Relaxed structures: Ga3As2Sb

Films of Ga3As2Sb with (100) faces were cut to different thicknesses. Each has the bulk's composition, and bare surfaces. Indices refer to the conventional cell of the ordered crystal (I-4m2). On the cubic axes of the simpler crystal in which As and Sb aren't told apart, (100) is of the type {110}. The in-plane lattice was held at the bulk's, and all atoms relaxed.

The (100) surface of Ga3As2Sb (I-4m2), 4.2 Å film, relaxed in PBE (GPAW):
12
Lattice="4.1918 0 0 0 17.7013 0 0 0 15.0907" pbc="T T F"
Sb 0 4.141 5.834
As 0 10.21 6.346
As 0 15.951 6.553
Ga 2.096 3.089 7.031
Ga 2.096 9.134 7.195
Ga 0 6.154 7.543
Ga 2.096 15.005 7.548
Ga 0 0.283 7.896
Ga 0 11.939 8.06
As 2.096 7.1 8.538
As 2.096 1.359 8.745
Sb 2.096 12.992 9.256

The (100) surface of Ga3As2Sb (I-4m2), 6.3 Å film, relaxed in PBE (GPAW):
18
Lattice="4.1918 0 0 0 17.7013 0 0 0 17.1814" pbc="T T F"
Sb 0 4.461 6.14
As 0 10.245 6.313
As 0 16.372 6.309
Ga 2.096 3.082 6.906
Ga 2.096 9.02 6.922
Ga 2.096 15.122 6.873
As 2.096 1.246 8.591
Ga 0 5.682 8.591
As 2.096 7.157 8.591
Ga 0 11.369 8.591
Sb 2.096 13.049 8.591
Ga 0 17.481 8.591
Ga 2.096 3.082 10.275
Ga 2.096 9.02 10.26
Ga 2.096 15.122 10.308
As 0 10.245 10.868
As 0 16.372 10.872
Sb 0 4.461 11.042

The (100) surface of Ga3As2Sb (I-4m2), 8.4 Å film, relaxed in PBE (GPAW):
24
Lattice="4.1918 0 0 0 17.7013 0 0 0 19.2721" pbc="T T F"
Sb 0 4.404 6.181
As 0 10.176 6.224
As 0 16.487 6.295
Ga 2.096 15.258 6.891
Ga 2.096 9.043 6.996
Ga 2.096 3.123 7.12
Ga 0 11.517 8.341
Ga 0 5.795 8.5
Sb 2.096 13.146 8.498
Ga 0 17.584 8.555
As 2.096 7.225 8.67
As 2.096 1.301 8.783
As 0 10.152 10.489
As 0 16.076 10.602
Ga 2.096 8.733 10.717
Sb 0 4.295 10.774
Ga 2.096 14.645 10.773
Ga 2.096 2.667 10.931
Ga 0 11.974 12.152
Ga 0 0.193 12.276
Ga 0 6.407 12.381
As 2.096 1.325 13.049
As 2.096 7.637 12.977
Sb 2.096 13.254 13.091
